Relaxed structures: Mn4Co5Ga

In Mn4Co5Ga, one Co atom in 20 (next to 6 Co and 8 Mn) was replaced by Fe or Ni. All runs used one cell of 40 atoms, in which the atoms and the lattice relaxed.

Mn4Co5Ga (P4/mmm), spin-polarized, relaxed in r2SCAN:
{"group": "P4/mmm", "cell": {"a": 2.849, "c": 14.217}, "sites": [["Co", "1c", 0.5, 0.5, 0], ["Co", "2h", 0.5, 0.5, 0.199], ["Co", "2h", 0.5, 0.5, 0.398], ["Ga", "1b", 0, 0, 0.5], ["Mn", "2g", 0, 0, 0.0997], ["Mn", "2g", 0, 0, 0.2989]]}

Fe substituting for Co (next to 6 Co and 8 Mn) in Mn4Co5Ga (P4/mmm), 1 in 20, spin-polarized, relaxed in PBEsol:
{"group": "I4mm", "cell": {"a": 5.639, "c": 28.027}, "sites": [["Co", "2a", 0, 0, 0.0521], ["Co", "2a", 0, 0, 0.1503], ["Co", "2a", 0, 0, 0.25], ["Co", "2a", 0, 0, 0.4478], ["Co", "2a", 0, 0, 0.552], ["Co", "2a", 0, 0, 0.6504], ["Co", "2a", 0, 0, 0.7503], ["Co", "2a", 0, 0, 0.8497], ["Co", "2a", 0, 0, 0.9478], ["Co", "4b", 0, 0.5, 0.0521], ["Co", "4b", 0, 0.5, 0.1504], ["Co", "4b", 0, 0.5, 0.2502], ["Co", "4b", 0, 0.5, 0.3497], ["Co", "4b", 0, 0.5, 0.4477], ["Fe", "2a", 0, 0, 0.3495], ["Ga", "8c", 0.2499, 0.2499, 0.9999], ["Mn", "8c", 0.249, 0.249, 0.3001], ["Mn", "8c", 0.2494, 0.2494, 0.3995], ["Mn", "8c", 0.25, 0.25, 0.7002], ["Mn", "8c", 0.25, 0.25, 0.1003]]}

Ni substituting for Co (next to 6 Co and 8 Mn) in Mn4Co5Ga (P4/mmm), 1 in 20, spin-polarized, relaxed in r2SCAN:
{"group": "I4mm", "cell": {"a": 5.708, "c": 28.468}, "sites": [["Co", "2a", 0, 0, 0.0512], ["Co", "2a", 0, 0, 0.1504], ["Co", "2a", 0, 0, 0.25], ["Co", "2a", 0, 0, 0.4489], ["Co", "2a", 0, 0, 0.5511], ["Co", "2a", 0, 0, 0.6503], ["Co", "2a", 0, 0, 0.7491], ["Co", "2a", 0, 0, 0.8495], ["Co", "2a", 0, 0, 0.9501], ["Co", "4b", 0, 0.5, 0.0512], ["Co", "4b", 0, 0.5, 0.1504], ["Co", "4b", 0, 0.5, 0.2495], ["Co", "4b", 0, 0.5, 0.3495], ["Co", "4b", 0, 0.5, 0.4495], ["Ga", "8c", 0.2496, 0.2496, 0.5003], ["Mn", "8c", 0.2481, 0.2481, 0.8999], ["Mn", "8c", 0.2481, 0.2481, 0.7993], ["Mn", "8c", 0.2498, 0.2498, 0.1999], ["Mn", "8c", 0.2499, 0.2499, 0.6005], ["Ni", "2a", 0, 0, 0.3497]]}

Ni substituting for Co (next to 6 Co and 8 Mn) in Mn4Co5Ga (P4/mmm), 1 in 20, spin-polarized, relaxed in PBEsol:
{"group": "I4mm", "cell": {"a": 5.652, "c": 28.051}, "sites": [["Co", "2a", 0, 0, 0.0523], ["Co", "2a", 0, 0, 0.1502], ["Co", "2a", 0, 0, 0.25], ["Co", "2a", 0, 0, 0.4478], ["Co", "2a", 0, 0, 0.5522], ["Co", "2a", 0, 0, 0.6501], ["Co", "2a", 0, 0, 0.7493], ["Co", "2a", 0, 0, 0.8498], ["Co", "2a", 0, 0, 0.9487], ["Co", "4b", 0, 0.5, 0.0523], ["Co", "4b", 0, 0.5, 0.1501], ["Co", "4b", 0, 0.5, 0.2496], ["Co", "4b", 0, 0.5, 0.3497], ["Co", "4b", 0, 0.5, 0.4482], ["Ga", "8c", 0.2496, 0.2496, 0.5002], ["Mn", "8c", 0.2482, 0.2482, 0.9003], ["Mn", "8c", 0.2482, 0.2482, 0.7994], ["Mn", "8c", 0.2497, 0.2497, 0.1998], ["Mn", "8c", 0.25, 0.25, 0.6002], ["Ni", "2a", 0, 0, 0.3499]]}
